Relaxed structures: Sc4FeBi

Films of Sc4FeBi with (001) faces were cut to different thicknesses. Each has the bulk's composition, and bare surfaces. Indices refer to the conventional cell of the ordered crystal (C2/c). The in-plane lattice was held at the bulk's, and all atoms relaxed.

Sc4FeBi (C2/c), relaxed in r2SCAN+SOC:
{"group": "C2/c", "cell": {"a": 8.402, "b": 12.478, "c": 5.656, "beta": 112.39}, "sites": [["Bi", "4e", 0, 0.3692, 0.25], ["Fe", "4e", 0, 0, 0.25], ["Sc", "8f", 0.1053, 0.1584, 0.5601], ["Sc", "8f", 0.2312, 0.4302, 0.8582]]}

The (001) surface of Sc4FeBi (C2/c), 5.2 Å film, relaxed in r2SCAN:
12
Lattice="7.5306 0.0159 0 -2.8556 6.9682 0 0 0 17.5295" pbc="T T F"
Sc 6.065 1.369 6.669
Bi 1.875 5.7 7.291
Sc 4.908 5.806 7.264
Sc 3.2 2.892 7.898
Fe 0.566 1.245 7.963
Sc -0.236 3.606 8.392
Sc -0.294 6.837 9.137
Sc 6.656 0.599 9.632
Fe 1.76 2.23 9.567
Bi 5.126 4.759 10.239
Sc 2.093 4.653 10.265
Sc 3.792 2.122 10.861

The (001) surface of Sc4FeBi (C2/c), 5.2 Å film, relaxed in PBEsol:
12
Lattice="7.4395 0.0003 0 -2.8354 6.878 0 0 0 17.5295" pbc="T T F"
Sc 6.007 1.35 6.652
Bi 1.832 5.63 7.317
Sc 4.847 5.704 7.254
Fe 0.569 1.204 7.944
Sc 3.19 2.841 7.928
Sc -0.221 3.558 8.398
Sc -0.323 6.742 9.132
Sc 6.54 0.581 9.602
Fe 1.722 2.218 9.586
Bi 5.063 4.67 10.212
Sc 2.048 4.597 10.275
Sc 3.724 2.073 10.877

The (001) surface of Sc4FeBi (C2/c), 5.2 Å film, relaxed in r2SCAN+SOC:
12
Lattice="7.5217 0.0204 0 -2.8481 6.9617 0 0 0 17.5295" pbc="T T F"
Sc 6.051 1.373 6.677
Bi 1.877 5.693 7.287
Sc 4.907 5.805 7.261
Sc 3.191 2.891 7.89
Fe 0.566 1.243 7.963
Sc -0.239 3.604 8.397
Sc -0.284 6.832 9.132
Sc 6.656 0.604 9.639
Fe 1.76 2.231 9.567
Bi 5.123 4.763 10.242
Sc 2.092 4.651 10.269
Sc 3.796 2.121 10.853

The (001) surface of Sc4FeBi (C2/c), 7.7 Å film, relaxed in r2SCAN:
18
Lattice="7.5306 0.0159 0 -2.8556 6.9682 0 0 0 20.1061" pbc="T T F"
Sc 5.88 1.283 6.675
Sc 4.877 5.741 7.081
Bi 1.805 5.588 7.334
Fe 0.536 1.059 7.579
Sc 3.134 2.924 8.149
Sc -0.077 3.403 8.408
Sc -0.395 6.942 9.02
Sc 6.819 0.579 9.557
Fe 1.513 2.132 10.053
Bi 5.198 4.722 10.053
Sc 2.116 4.787 10.549
Sc 3.87 2.079 11.086
Sc -0.267 3.118 11.698
Sc 1.398 0.332 11.957
Fe 2.133 3.444 12.527
Bi 5.96 0.561 12.773
Sc 4.133 4.631 13.025
Sc 1.108 5.387 13.431

The (001) surface of Sc4FeBi (C2/c), 7.7 Å film, relaxed in PBEsol:
18
Lattice="7.4395 0.0003 0 -2.8354 6.878 0 0 0 20.1061" pbc="T T F"
Sc 5.84 1.292 6.704
Sc 4.849 5.679 7.118
Bi 1.79 5.54 7.363
Fe 0.574 1.083 7.643
Sc 3.066 2.849 8.128
Sc -0.088 3.386 8.433
Sc -0.397 6.823 9.07
Sc 6.712 0.56 9.578
Fe 1.484 2.104 10.053
Bi 5.109 4.658 10.053
Sc 2.069 4.737 10.528
Sc 3.844 2.044 11.036
Sc -0.3 3.069 11.673
Sc 1.398 0.358 11.978
Fe 2.081 3.335 12.463
Bi 5.864 0.512 12.743
Sc 4.066 4.508 12.988
Sc 1.059 5.265 13.402

The (001) surface of Sc4FeBi (C2/c), 7.7 Å film, relaxed in r2SCAN+SOC:
18
Lattice="7.5217 0.0204 0 -2.8481 6.9617 0 0 0 20.1061" pbc="T T F"
Sc 5.854 1.275 6.685
Sc 4.875 5.741 7.083
Bi 1.8 5.566 7.317
Fe 0.532 1.053 7.581
Sc 3.129 2.914 8.147
Sc -0.085 3.394 8.406
Sc -0.381 6.933 9.022
Sc 6.813 0.584 9.565
Fe 1.513 2.132 10.053
Bi 5.19 4.725 10.053
Sc 2.115 4.783 10.541
Sc 3.874 2.073 11.084
Sc -0.263 3.127 11.7
Sc 1.405 0.339 11.959
Fe 2.136 3.449 12.525
Bi 5.969 0.577 12.789
Sc 4.131 4.629 13.023
Sc 1.112 5.407 13.421

The (001) surface of Sc4FeBi (C2/c), 10.3 Å film, relaxed in r2SCAN+SOC:
24
Lattice="7.5217 0.0204 0 -2.8481 6.9617 0 0 0 22.6827" pbc="T T F"
Sc 5.867 1.321 6.614
Sc 4.868 5.762 7.067
Bi 1.797 5.646 7.399
Fe 0.506 1.089 7.571
Sc 3.131 2.984 8.141
Sc -0.121 3.446 8.37
Sc 2.408 0.007 9.011
Sc 6.743 0.574 9.493
Fe 1.498 2.2 9.96
Bi 5.159 4.787 10.107
Sc 2.066 4.698 10.621
Sc 3.823 2.137 11.058
Sc -0.335 3.074 11.625
Sc 1.422 0.513 12.062
Bi 5.851 0.444 12.575
Fe 1.99 3.012 12.723
Sc 4.267 4.657 13.19
Sc 1.08 5.204 13.671
Sc 3.609 1.765 14.313
Sc 0.357 2.228 14.542
Fe 2.982 4.122 15.112
Bi -1.157 6.526 15.284
Sc 3.294 6.431 15.615
Sc 5.143 3.91 16.068
